Relaxed structures: AlN

In AlN, a fraction x of the Al atoms was replaced by B. Every composition used one cell of 12 atoms with 6 of these sites, and the atoms and the lattice relaxed.

Al5BN6 (P31m), relaxed in PBEsol (VASP):
{"group": "P31m", "cell": {"a": 5.247, "c": 4.832}, "sites": [["Al", "2b", "1/3", "2/3", 0.4988], ["Al", "3c", 0, 0.6784, 0.9971], ["B", "1a", 0, 0, 0.5046], ["N", "1a", 0, 0, 0.8342], ["N", "2b", "1/3", "2/3", 0.8895], ["N", "3c", 0, 0.7062, 0.3911]]}

AlB2N3 (Cmc21), relaxed in PBEsol (VASP):
{"group": "Cmc2_1", "cell": {"a": 8.276, "b": 4.752, "c": 4.383}, "sites": [["Al", "4a", 0, 0.1802, 0.4879], ["B", "8b", 0.1739, 0.3408, 0.0028], ["N", "4a", 0, 0.2123, 0.9187], ["N", "8b", 0.1915, 0.3552, 0.3638]]}

AlB2N3 (Cmc21), relaxed in LDA (Quantum ESPRESSO):
{"group": "Cmc2_1", "cell": {"a": 8.221, "b": 4.721, "c": 4.358}, "sites": [["Al", "4a", 0, 0.1799, 0.4882], ["B", "8b", 0.1738, 0.3408, 0.0028], ["N", "4a", 0, 0.2124, 0.9185], ["N", "8b", 0.1914, 0.3551, 0.3638]]}

AlB2N3 (Cmc21), relaxed in r2SCAN+D3(BJ) (VASP):
{"group": "Cmc2_1", "cell": {"a": 8.255, "b": 4.741, "c": 4.378}, "sites": [["Al", "4a", 0, 0.1797, 0.4887], ["B", "8b", 0.1737, 0.3405, 0.0028], ["N", "4a", 0, 0.21, 0.9167], ["N", "8b", 0.1903, 0.3543, 0.3645]]}

AlB5N6 (P31m), relaxed in PBEsol (VASP):
{"group": "P31m", "cell": {"a": 4.592, "c": 4.305}, "sites": [["Al", "1a", 0, 0, 0.0091], ["B", "2b", "1/3", "2/3", 0.0024], ["B", "3c", 0, 0.6535, 0.4927], ["N", "1a", 0, 0, 0.5768], ["N", "2b", "1/3", "2/3", 0.6283], ["N", "3c", 0, 0.6194, 0.1315]]}
